Rh2P2SeS (P21)

Rh2P2SeS was derived from RhPSe (P213) by replacing 50% of the Se by S in an ordered pattern.

Structure relaxed by HSE06 in the program VASP. Relaxed separately: r2SCAN (VASP) and the machine-learned potential PET-OMAD-S+D3(BJ).

Computing times, on virtual CPUs of a shared Intel Xeon server
Method | k-points | One run
HSE06 (VASP) | 2×2×2 | not given
r2SCAN (VASP) | 5×5×5 | not given
mBJ (VASP) | 5×5×5 | not given
HSE03 (VASP) | 3×3×3 | not given
PET-OMAD-S+D3(BJ) | n/a | under 1 s on 1 CPU
PBEsol+DMFT (w2dynamics) | 6×6×6 | 16 min on 8 CPUs
One run is the wall time to compute the 12-atom cell from scratch, at fixed geometry with those k-points, plus any analysis of its bands, orbitals and charges, which differs between methods. Semilocal runs correct the energies, forces and stresses of HSE06 (VASP) for a coarse k-mesh, and a single run's time leaves them out. DMFT's k-points and times are for primitive cells, which can have fewer atoms, and one run covers its bands and all the iterations of its loop.

The formation energy's elemental references include orthorhombic P and the S8 molecule. Optical values are for the mean permittivity over polarisations, from direct transitions, broadened by 0.1 eV or more, and lack excitons, local fields and phonons. They have a k-mesh of their own (8×8×8), which can leave them a few per cent off. For HSE06 they come from its own bands, often on a coarser mesh. The onset of absorption is not the band gap. In tests on known crystals, it was typically 23% too low in PBEsol and 8% too low in r2SCAN, but 9% too high with the hybrid HSE06. In tests on transparent crystals, the index at 589 nm was typically 11% too high in PBEsol and 6% too high in r2SCAN, and 3 or 4% off with the hybrid HSE06. The HSE06 k-mesh is coarse, which can put its gap about 0.1 eV off.

The crystal is monoclinic, P21 (No. 4), with a = 5.703 Å, b = 5.705 Å, c = 5.705 Å, β = 90.6°. Its sites are P 2a (0.391, 0.391, 0.357), 2a (0.885, 0.114, 0.134); S 2a (0.610, 0.610, 0.140); Se 2a (0.114, 0.886, 0.365); Rh 2a (0.007, 0.490, 0.237), 2a (0.511, 0.008, 0.255).

At 0 K, PET-OMAD-S+D3(BJ) finds no imaginary vibration at the zone centre. Its HSE06 energy of mixing from RhPSe and RhPS in the P213 structure is +15 meV/atom.

Property | Method and value
Band gap (eV) | HSE06 gives 2.04, r2SCAN gives 1.46
Formation energy (eV/atom) | HSE06 gives −0.907, r2SCAN gives −0.783, PET-OMAD-S+D3(BJ) gives −0.822
Volume per atom (Å³) | HSE06 gives 15.47, r2SCAN gives 15.82, PET-OMAD-S+D3(BJ) gives 14.99
Onset of strong absorption (10 per μm), in eV | HSE06 gives 2.55, r2SCAN gives 1.94
Reflectance at 589 nm (%) | HSE06 gives 38.0, r2SCAN gives 51.7
Refractive index at 589 nm | HSE06 gives 4.21, r2SCAN gives 5.82

In HSE06 the gap is indirect. Dynamical mean-field theory (PBEsol+DMFT in w2dynamics; U = 4.5 eV and J = 0.67 eV on Rh d; a static U of 2 eV on P p and 3 eV on S p and 3 eV on Se p) describes the paramagnet at 600 K. Such results depend on U and J, and a gap is typically 0.6 eV off. The paramagnet is an insulator, whose states are 27% Rh d just below the gap and 46% just above. It has a gap of about 1.5 eV and no large unscreened d moment.